Relaxed structures: Ti2NbVN4

In Ti2NbVN4, every V atom was replaced by Mo or Ta. Each began in the structure of Ti2NbVN4, and the atoms and the lattice relaxed within its symmetry.

Ti2NbVN4 (Cmmm), relaxed in PBEsol:
{"group": "Cmmm", "cell": {"a": 5.953, "b": 8.447, "c": 2.988}, "sites": [["N", "4g", 0.2384, 0.5, 0], ["N", "4j", 0, 0.2548, 0.5], ["Nb", "2d", 0, 0, 0.5], ["Ti", "4e", 0.25, 0.25, 0], ["V", "2c", 0, 0.5, 0.5]]}

Ti2NbMoN4 (Cmmm), unstable to distortion according to a learned potential, relaxed in PBEsol:
{"group": "Cmmm", "cell": {"a": 6.021, "b": 8.539, "c": 3.038}, "sites": [["Mo", "2c", 0, 0.5, 0.5], ["N", "4g", 0.2496, 0.5, 0], ["N", "4j", 0, 0.2494, 0.5], ["Nb", "2d", 0, 0, 0.5], ["Ti", "4e", 0.25, 0.25, 0]]}

Ti2NbTaN4 (Cmmm), relaxed in PBEsol:
{"group": "Cmmm", "cell": {"a": 6.08, "b": 8.594, "c": 3.046}, "sites": [["N", "4g", 0.2457, 0.5, 0], ["N", "4j", 0, 0.2523, 0.5], ["Nb", "2d", 0, 0, 0.5], ["Ta", "2c", 0, 0.5, 0.5], ["Ti", "4e", 0.25, 0.25, 0]]}

Ti2NbTaN4 (Cmmm), held on the lattice of Ti2NbVN4, relaxed in r2SCAN:
{"group": "Cmmm", "cell": {"a": 5.996, "b": 8.512, "c": 3.007}, "sites": [["N", "4g", 0.2453, 0.5, 0], ["N", "4j", 0, 0.2525, 0.5], ["Nb", "2d", 0, 0, 0.5], ["Ta", "2c", 0, 0.5, 0.5], ["Ti", "4e", 0.25, 0.25, 0]]}

Ti2NbTaN4 (Cmmm), held on the lattice of Ti2NbVN4, relaxed in PBEsol:
{"group": "Cmmm", "cell": {"a": 5.953, "b": 8.447, "c": 2.988}, "sites": [["N", "4g", 0.2467, 0.5, 0], ["N", "4j", 0, 0.2518, 0.5], ["Nb", "2d", 0, 0, 0.5], ["Ta", "2c", 0, 0.5, 0.5], ["Ti", "4e", 0.25, 0.25, 0]]}
